Relaxed structures: CoZnCr4O8

In CoZnCr4O8, every Zn atom was replaced by Mg, Ca or Cd. Each began in the structure of CoZnCr4O8, and the atoms and the lattice relaxed within its symmetry.

CoZnCr4O8 (F-43m), spin-polarized, relaxed in PBEsol (VASP):
{"group": "F-43m", "cell": {"a": 8.302}, "sites": [["Co", "4b", 0, 0, 0.5], ["Cr", "16e", 0.1248, 0.1248, 0.8752], ["O", "16e", 0.1131, 0.1131, 0.1131], ["O", "16e", 0.1359, 0.1359, 0.6359], ["Zn", "4c", 0.25, 0.25, 0.25]]}

CoCaCr4O8 (F-43m), spin-polarized, not the ground state, relaxed in PBEsol (VASP):
{"group": "F-43m", "cell": {"a": 8.48}, "sites": [["Ca", "4c", 0.25, 0.25, 0.25], ["Co", "4b", 0, 0, 0.5], ["Cr", "16e", 0.124, 0.124, 0.876], ["O", "16e", 0.1052, 0.1052, 0.1052], ["O", "16e", 0.1359, 0.1359, 0.6359]]}

CoCdCr4O8 (F-43m), spin-polarized, not the ground state, relaxed in PBEsol (VASP):
{"group": "F-43m", "cell": {"a": 8.449}, "sites": [["Cd", "4c", 0.25, 0.25, 0.25], ["Co", "4a", 0, 0, 0], ["Cr", "16e", 0.1248, 0.1248, 0.6248], ["O", "16e", 0.106, 0.106, 0.394], ["O", "16e", 0.1363, 0.1363, 0.8637]]}

CoCdCr4O8 (F-43m), held on the lattice of CoZnCr4O8, spin-polarized, relaxed in r2SCAN (VASP):
{"group": "F-43m", "cell": {"a": 8.353}, "sites": [["Cd", "4d", 0.25, 0.25, 0.75], ["Co", "4b", 0, 0, 0.5], ["Cr", "16e", 0.1251, 0.1251, 0.1251], ["O", "16e", 0.1069, 0.1069, 0.8931], ["O", "16e", 0.1357, 0.1357, 0.3643]]}

CoCdCr4O8 (F-43m), held on the lattice of CoZnCr4O8, spin-polarized, relaxed in PBEsol (VASP):
{"group": "F-43m", "cell": {"a": 8.302}, "sites": [["Cd", "4c", 0.25, 0.25, 0.25], ["Co", "4b", 0, 0, 0.5], ["Cr", "16e", 0.1251, 0.1251, 0.8749], ["O", "16e", 0.1065, 0.1065, 0.1065], ["O", "16e", 0.1354, 0.1354, 0.6354]]}
